Crystal record: YPt5Al2 (I4/mmm)

The starting structure is a calculated one from the Materials Cloud three-dimensional crystals database, as copied in the data set Massive Atomic Diversity.

How was it computed?
Our DFT code relaxed the cell in r2SCAN, with our DFT code's soft PAW datasets, plane waves to 500 eV, Gaussian smearing of 0.1 eV. A copy was also relaxed with PBEsol (our DFT code) and the machine-learned potential MACE-MPA-0.

Computing times, on virtual CPUs of a shared AMD EPYC server
Method | k-points | One run
r2SCAN (our DFT code) | 9×9×9 | 63 s on 1 CPU
r2SCAN (VASP) | 9×9×9 | not given
PBEsol (our DFT code) | 9×9×9 | 41 s on 1 CPU
r2SCAN+SOC (our DFT code) | 9×9×9 | 78 s on 2 CPUs
HSE06 (our DFT code) | 9×9×9 | 69 s on 12 CPUs
HISS (our DFT code) | 9×9×9 | 54 s on 12 CPUs
MACE-MPA-0 | n/a | under 1 s on 1 CPU
One run is the wall time to compute the 8-atom cell from scratch, at fixed geometry with those k-points, plus any analysis of its bands, orbitals and charges, which differs between methods.

The density of states is a broadened average over interpolated bands, and can be 20% or more from the value at the Fermi level itself.

Where are the atoms?
data_YPt5Al2
_symmetry_space_group_name_H-M 'I4/mmm'
_symmetry_Int_Tables_number 139
_cell_length_a 4.092
_cell_length_b 4.092
_cell_length_c 15.088
_cell_angle_alpha 90
_cell_angle_beta 90
_cell_angle_gamma 90
loop_
_atom_site_label
_atom_site_fract_x
_atom_site_fract_y
_atom_site_fract_z
Al1 0 0 0.2522
Y1 0 0 0
Pt1 0 0 0.5
Pt2 0 0.5 0.1443

What does the calculation predict?
Formation energy (eV/atom): r2SCAN gives −1.148, PBEsol gives −1.072, MACE-MPA-0 gives −1.067
Volume per atom (Å³): r2SCAN gives 15.79, PBEsol gives 15.53, MACE-MPA-0 gives 16.01
Bulk modulus (GPa): PBEsol gives 196, MACE-MPA-0 gives 183
Density of states at E_F (states/eV per atom): r2SCAN gives 0.21, PBEsol gives 0.21
Shear modulus (GPa): PBEsol gives 78, MACE-MPA-0 gives 69

It has no band gap in r2SCAN. It has none in HSE06 or HISS either.

What has been measured?
The measured lattice constant a is 4.075 Å (Benndorf et al., 2015), while r2SCAN gives 4.092 Å. The measured lattice constant c is 14.948 Å (Benndorf et al., 2015), while r2SCAN gives 15.088 Å.

What is known of its stability?
At 0 K, PBEsol finds no imaginary vibration at the zone centre.